Computed properties of CsTaOBrCl3 (P1)

This crystal was derived from CsVOCl4 (C2) by replacing 25% of the Cl by Br in an ordered pattern, then replacing V by Ta.

How was it computed?
Structure relaxed by r2SCAN in our DFT code. Also run on that structure: the hybrid DD-r2SCANH (our DFT code). Relaxed separately: PBEsol (our DFT code).

Computing times, on virtual CPUs of a shared AMD EPYC server
Method | k-points | One run
r2SCAN (our DFT code) | 5×5×4 | 1.9 min on 1 CPU
r2SCAN (VASP) | 5×5×4 | not given
PBEsol (our DFT code) | 5×5×4 | 59 s on 1 CPU
TPSS (VASP) | 5×5×4 | not given
DD-r2SCANH (our DFT code) | 3×3×2 | 83 s on 1 CPU
One run is the wall time to compute the 7-atom cell from scratch, at fixed geometry with those k-points, plus any analysis of its bands, orbitals and charges, which differs between methods. One run of DD-r2SCANH (our DFT code) leaves out the run for its permittivity.

The cell's proportions changed by 66% as it relaxed. The formation energy's elemental references include the Br2 molecule. DD-r2SCANH is a dielectric-dependent global hybrid on r2SCAN, whose share of exact exchange is 1/ε∞. By the cell's electronic permittivity in r2SCAN, 1/ε∞ is 31.3%.

What does the calculation predict?
Band gap (eV): r2SCAN gives 2.98, DD-r2SCANH gives 5.23, PBEsol gives 2.58
Formation energy (eV/atom): r2SCAN gives −2.074, PBEsol gives −1.880
Volume per atom (Å³): r2SCAN gives 28.93, PBEsol gives 28.55
Mean static permittivity: PBEsol gives 7.6

In r2SCAN the gap is direct; the valence edge is mainly Br p; the conduction edge is mainly Ta d. r2SCAN-L in the program VASP has no result, as it failed a test of convergence. The hybrid HSE06 in our DFT code has no result, as it relaxes the crystal to another structure.

What is known of its stability?
At 0 K, r2SCAN finds no imaginary vibration at the zone centre.

Where are the atoms?
{"space_group": "P1 (No. 1)", "abc_angstrom": [3.96, 6.875, 8.176], "angles": [107.42, 90.01, 106.68], "sites": [["O", "1a", 0.9857, 0.9994, 0.4972], ["Br", "1a", 0.3353, 0.7139, 0.6447], ["Cl", "1a", 0.6111, 0.2671, 0.3591], ["Cl", "1a", 0.3447, 0.7289, 0.2223], ["Cl", "1a", 0.6158, 0.2723, 0.771], ["Ta", "1a", 0.5298, 0.9993, 0.4977], ["Cs", "1a", 0.9925, 0.019, 0.008]]}